Relaxed structures: NpIr2

In NpIr2, one Np atom in 8 was replaced by Sr, Zr or Hf. All runs used one cell of 24 atoms, in which the atoms and the lattice relaxed.

NpIr2 (Fd-3m), spin-polarized, relaxed in PBEsol:
{"group": "Fd-3m", "origin": 2, "cell": {"a": 7.453}, "sites": [["Ir", "16d", 0, 0, 0.5], ["Np", "8a", 0.125, 0.125, 0.125]]}

NpIr2 (Fd-3m), spin-polarized, relaxed in r2SCAN:
{"group": "Fd-3m", "origin": 2, "cell": {"a": 7.57}, "sites": [["Ir", "16d", 0, 0, 0.5], ["Np", "8a", 0.125, 0.125, 0.125]]}

Sr substituting for Np in NpIr2 (Fd-3m), 1 in 8, spin-polarized, relaxed in PBEsol:
{"group": "P-43m", "cell": {"a": 7.479}, "sites": [["Ir", "4e", 0.3749, 0.3749, 0.6251], ["Ir", "12i", 0.1282, 0.1282, 0.6184], ["Np", "3c", 0, 0.5, 0.5], ["Np", "4e", 0.2546, 0.2546, 0.2546], ["Sr", "1a", 0, 0, 0]]}

Sr substituting for Np in NpIr2 (Fd-3m), 1 in 8, spin-polarized, relaxed in r2SCAN:
{"group": "P-43m", "cell": {"a": 7.584}, "sites": [["Ir", "4e", 0.3755, 0.3755, 0.6245], ["Ir", "12i", 0.1277, 0.1277, 0.6195], ["Np", "3c", 0, 0.5, 0.5], ["Np", "4e", 0.2499, 0.2499, 0.2499], ["Sr", "1a", 0, 0, 0]]}

Zr substituting for Np in NpIr2 (Fd-3m), 1 in 8, spin-polarized, relaxed in PBEsol:
24
Lattice="-0.0001 -7.4193 0.0038 -7.4191 -0.0001 0.0002 0.0002 0.0038 -7.4639" pbc="T T T"
Np -3.748 -7.387 -7.42
Np -7.404 -3.722 -7.423
Ir -6.611 -6.398 -6.508
Ir -4.56 -4.713 -6.522
Ir -2.904 -2.647 -6.53
Ir -0.849 -1.042 -6.544
Np -1.871 -5.558 -5.582
Np -5.582 -1.848 -5.581
Ir -4.729 -6.583 -4.652
Ir -6.414 -4.533 -4.638
Ir -1.058 -2.876 -4.635
Ir -2.663 -0.821 -4.618
Np -7.408 -7.387 -3.736
Np -3.743 -3.731 -3.741
Ir -2.905 -6.395 -2.754
Ir -0.85 -4.722 -2.772
Ir -6.638 -2.655 -2.772
Ir -4.535 -1.042 -2.789
Zr -1.869 -1.849 -1.85
Np -5.582 -5.559 -1.848
Ir -1.055 -6.611 -0.926
Ir -2.666 -4.507 -0.91
Ir -4.733 -2.878 -0.944
Ir -6.407 -0.823 -0.926

Hf substituting for Np in NpIr2 (Fd-3m), 1 in 8, spin-polarized, relaxed in PBEsol:
24
Lattice="-0.001 -7.4632 0.0002 -7.4138 -0.001 0 0 0.0002 -7.4137" pbc="T T T"
Np -3.74 -7.435 -7.384
Np -7.391 -3.761 -7.394
Ir -6.399 -6.536 -6.597
Ir -2.651 -2.793 -6.632
Ir -4.533 -4.663 -6.394
Ir -0.824 -0.952 -6.391
Np -1.863 -5.594 -5.561
Np -5.57 -1.866 -5.562
Ir -6.606 -4.661 -4.734
Ir -2.901 -0.949 -4.738
Ir -4.739 -6.531 -4.524
Ir -1.073 -2.789 -4.49
Np -7.401 -7.436 -3.741
Np -3.748 -3.76 -3.732
Ir -2.653 -6.562 -2.886
Ir -6.397 -2.785 -2.89
Ir -0.83 -4.64 -2.649
Ir -4.501 -0.943 -2.648
Np -5.57 -5.601 -1.855
Hf -1.862 -1.866 -1.856
Ir -2.897 -4.635 -1.068
Ir -6.64 -0.94 -1.068
Ir -1.072 -6.555 -0.819
Ir -4.742 -2.779 -0.816
